Relaxed structures: Hf4AlC2Te

Films of Hf4AlC2Te with (11-20) faces were cut to different thicknesses. Each has the bulk's composition, and bare surfaces. Indices refer to the conventional cell of the ordered crystal (P-6m2). The in-plane lattice was held at the bulk's, and all atoms relaxed.

The (11-20) surface of Hf4AlC2Te (P-6m2), 5.0 Å film, relaxed in r2SCAN:
24
Lattice="13.7162 0 0 0 5.8697 0 0 0 16.3564" pbc="T T F"
Te 6.858 1.197 5.782
Hf 4.586 3.038 6.48
Hf 9.131 3.038 6.48
Hf 2.392 0.865 6.622
Hf 11.324 0.865 6.622
C 3.584 4.923 6.671
C 10.132 4.923 6.671
Al 0 2.51 6.827
Hf 4.843 0.041 8.178
Hf 8.873 0.041 8.178
Al 0 0.078 8.178
C 3.637 1.99 8.178
C 10.079 1.99 8.178
Te 6.858 3.882 8.178
Hf 2.249 3.978 8.178
Hf 11.468 3.978 8.178
Al 0 2.51 9.53
Hf 2.392 0.865 9.734
Hf 11.324 0.865 9.734
C 3.584 4.923 9.685
C 10.132 4.923 9.685
Hf 4.586 3.038 9.876
Hf 9.131 3.038 9.876
Te 6.858 1.197 10.575

The (11-20) surface of Hf4AlC2Te (P-6m2), 5.0 Å film, relaxed in PBEsol:
24
Lattice="13.6786 0 0 0 5.8097 0 0 0 16.3564" pbc="T T F"
Te 6.839 1.108 5.885
Hf 4.609 3.005 6.512
Hf 9.069 3.005 6.512
Hf 2.399 0.867 6.642
Hf 11.279 0.867 6.642
C 3.584 4.879 6.667
C 10.095 4.879 6.667
Al 0 2.524 6.828
Al 0 0.048 8.178
Hf 4.859 0.065 8.178
Hf 8.819 0.065 8.178
C 3.614 1.977 8.178
C 10.065 1.977 8.178
Te 6.839 3.82 8.178
Hf 2.279 3.939 8.178
Hf 11.399 3.939 8.178
Al 0 2.524 9.528
Hf 2.399 0.867 9.714
Hf 11.279 0.867 9.714
C 3.584 4.879 9.689
C 10.095 4.879 9.689
Hf 4.609 3.005 9.844
Hf 9.069 3.005 9.844
Te 6.839 1.108 10.471

The (11-20) surface of Hf4AlC2Te (P-6m2), 6.7 Å film, relaxed in r2SCAN:
32
Lattice="13.7162 0 0 0 5.8697 0 0 0 18.0346" pbc="T T F"
Te 6.858 1.163 5.731
Hf 4.569 3.055 6.462
Hf 9.147 3.055 6.462
Hf 2.362 0.866 6.607
Hf 11.354 0.866 6.607
C 3.522 4.921 6.672
C 10.194 4.921 6.672
Al 0 2.449 7.294
Te 6.858 3.913 7.984
Al 0 5.765 8.035
Hf 4.797 0.053 8.143
Hf 8.919 0.053 8.143
C 3.628 2.008 8.127
C 10.088 2.008 8.127
Hf 2.3 3.973 8.258
Hf 11.416 3.973 8.258
Hf 2.3 1.038 9.776
Hf 11.416 1.038 9.776
Hf 4.797 2.988 9.891
Hf 8.919 2.988 9.891
C 3.628 4.943 9.907
C 10.088 4.943 9.907
Al 0 2.83 10
Te 6.858 0.979 10.05
Al 0 5.384 10.74
C 3.522 1.986 11.362
C 10.194 1.986 11.362
Hf 2.362 3.801 11.428
Hf 11.354 3.801 11.428
Hf 4.569 0.12 11.573
Hf 9.147 0.12 11.573
Te 6.858 4.098 12.304

The (11-20) surface of Hf4AlC2Te (P-6m2), 6.7 Å film, relaxed in PBEsol:
32
Lattice="13.6786 0 0 0 5.8097 0 0 0 18.0346" pbc="T T F"
Te 6.839 1.092 5.867
Hf 4.599 3.03 6.53
Hf 9.079 3.03 6.53
Hf 2.359 0.87 6.63
Hf 11.319 0.87 6.63
C 3.496 4.867 6.672
C 10.183 4.867 6.672
Al 0 2.459 7.282
Te 6.839 3.865 8.033
Al 0 5.699 8.037
Hf 4.788 0.058 8.143
Hf 8.89 0.058 8.143
C 3.593 1.992 8.139
C 10.085 1.992 8.139
Hf 2.307 3.928 8.265
Hf 11.371 3.928 8.265
Hf 2.307 1.023 9.769
Hf 11.371 1.023 9.769
Hf 4.788 2.963 9.891
Hf 8.89 2.963 9.891
C 3.593 4.897 9.895
C 10.085 4.897 9.895
Te 6.839 0.961 10.002
Al 0 2.795 9.998
Al 0 5.364 10.753
C 3.496 1.962 11.363
C 10.183 1.962 11.363
Hf 2.359 3.775 11.404
Hf 11.319 3.775 11.404
Hf 4.599 0.125 11.505
Hf 9.079 0.125 11.505
Te 6.839 3.996 12.168

The (11-20) surface of Hf4AlC2Te (P-6m2), 8.4 Å film, relaxed in r2SCAN:
40
Lattice="13.7162 0 0 0 5.8697 0 0 0 19.7128" pbc="T T F"
Te 6.858 1.171 5.661
Hf 4.545 3.016 6.436
Hf 9.171 3.016 6.436
Hf 2.318 0.849 6.666
Hf 11.398 0.849 6.666
C 3.507 4.901 6.666
C 10.209 4.901 6.666
Al 0 2.379 7.36
Te 6.858 3.917 7.911
Hf 4.785 0.034 8.107
Hf 8.932 0.034 8.107
C 3.609 1.99 8.129
C 10.107 1.99 8.129
Hf 2.32 3.958 8.249
Hf 11.396 3.958 8.249
Al 0 5.745 8.348
Hf 2.32 1.049 9.856
Te 6.858 1.013 9.856
Hf 11.396 1.049 9.856
Hf 4.768 2.979 9.856
Hf 8.948 2.979 9.856
Al 0 3.19 9.856
C 3.635 4.967 9.856
C 10.081 4.967 9.856
Al 0 5.745 11.365
Hf 2.32 3.958 11.464
Hf 11.396 3.958 11.464
Hf 4.785 0.034 11.606
Hf 8.932 0.034 11.606
C 3.609 1.99 11.583
C 10.107 1.99 11.583
Te 6.858 3.917 11.802
Al 0 2.379 12.352
Hf 2.318 0.849 13.047
Hf 11.398 0.849 13.047
C 3.507 4.901 13.047
C 10.209 4.901 13.047
Hf 4.545 3.016 13.276
Hf 9.171 3.016 13.276
Te 6.858 1.171 14.052

The (11-20) surface of Hf4AlC2Te (P-6m2), 8.4 Å film, relaxed in PBEsol:
40
Lattice="13.6786 0 0 0 5.8097 0 0 0 19.7128" pbc="T T F"
Te 6.839 1.1 5.79
Hf 4.569 2.989 6.497
Hf 9.11 2.989 6.497
Hf 2.313 0.849 6.704
Hf 11.365 0.849 6.704
C 3.493 4.852 6.677
C 10.185 4.852 6.677
Al 0 2.428 7.301
Te 6.839 3.861 7.96
Hf 4.787 0.039 8.114
Hf 8.891 0.039 8.114
C 3.582 1.972 8.152
C 10.097 1.972 8.152
Hf 2.324 3.915 8.26
Hf 11.355 3.915 8.26
Al 0 5.71 8.343
Hf 2.34 1.024 9.856
Te 6.839 0.99 9.856
Hf 11.339 1.024 9.856
Hf 4.762 2.948 9.856
Hf 8.916 2.948 9.856
Al 0 3.088 9.856
C 3.617 4.915 9.856
C 10.061 4.915 9.856
Al 0 5.71 11.37
Hf 2.324 3.915 11.453
Hf 11.355 3.915 11.453
Hf 4.787 0.039 11.599
Hf 8.891 0.039 11.599
C 3.582 1.972 11.561
C 10.097 1.972 11.561
Te 6.839 3.861 11.752
Al 0 2.428 12.411
Hf 2.313 0.849 13.008
Hf 11.365 0.849 13.008
C 3.493 4.852 13.035
C 10.185 4.852 13.035
Hf 4.569 2.989 13.215
Hf 9.11 2.989 13.215
Te 6.839 1.1 13.922
